HfTi6AlC4 (P-6m2)

This crystal was built from ZrTi6AlC4 (P-6m2; itself made from Ti3AlC2 by substitution) by replacing Zr by Hf.

The DFT code relaxed the cell in PBE, with the DFT code's soft PAW datasets, plane waves to 420 eV, Gaussian smearing of 0.1 eV. A copy was also relaxed with r2SCAN+SOC and the machine-learned potential PET-OMat-S.

Computing times, on virtual CPUs of a shared Intel Xeon (Granite Rapids) server
Method | k-points | Work | Runs | Total CPU time
PBE | 12×12×2 | 5 cells of 12 atoms, relaxed | 27 | 35 min
r2SCAN+SOC | 12×12×2 | 2 cells of 12 atoms, relaxed | 12 | 2.3 h
PET-OMat-S | n/a | 5 cells of 12 atoms, relaxed, some with phonons and elastic constants | 155 | 1.1 min
This crystal was computed as one of a series. A total includes any relaxation, mostly from another method's geometry, and further runs for band edges, spin states, other properties or references, whose cells and meshes can differ.

The formation energy's elemental references include diamond-cubic C. The density of states is a broadened average over interpolated bands, and can be 20% or more from the value at the Fermi level itself.

Method | Formation energy (eV/atom) | Volume per atom (Å³) | Bulk modulus (GPa) | Density of states within 0.4 eV of E_F (states/eV per atom)
PBE | −0.738 | 13.25 | n/a | 0.48
r2SCAN+SOC | −0.835 | 13.14 | n/a | 0.43
PET-OMat-S | −0.717 | 13.25 | 141 | n/a

It has no band gap in PBE, and the states at the Fermi level are mainly Ti d.

At 0 K, PET-OMat-S finds no imaginary vibration in a supercell of 48 atoms.

The crystal is hexagonal (P-6m2). Its primitive cell in POSCAR format:
HfTi6AlC4
1.0
1.5398 -2.6671 0
1.5398 2.6671 0
0 0 19.3523
C Al Ti Hf
4 1 6 1
Direct
0.3333 0.6667 0.1741
0.6667 0.3333 0.6923
0.3333 0.6667 0.8259
0.6667 0.3333 0.3077
0 0 0
0.6667 0.3333 0.1187
0.3333 0.6667 0.6356
0.3333 0.6667 0.3644
0.6667 0.3333 0.8813
0 0 0.2413
0 0 0.7587
0 0 0.5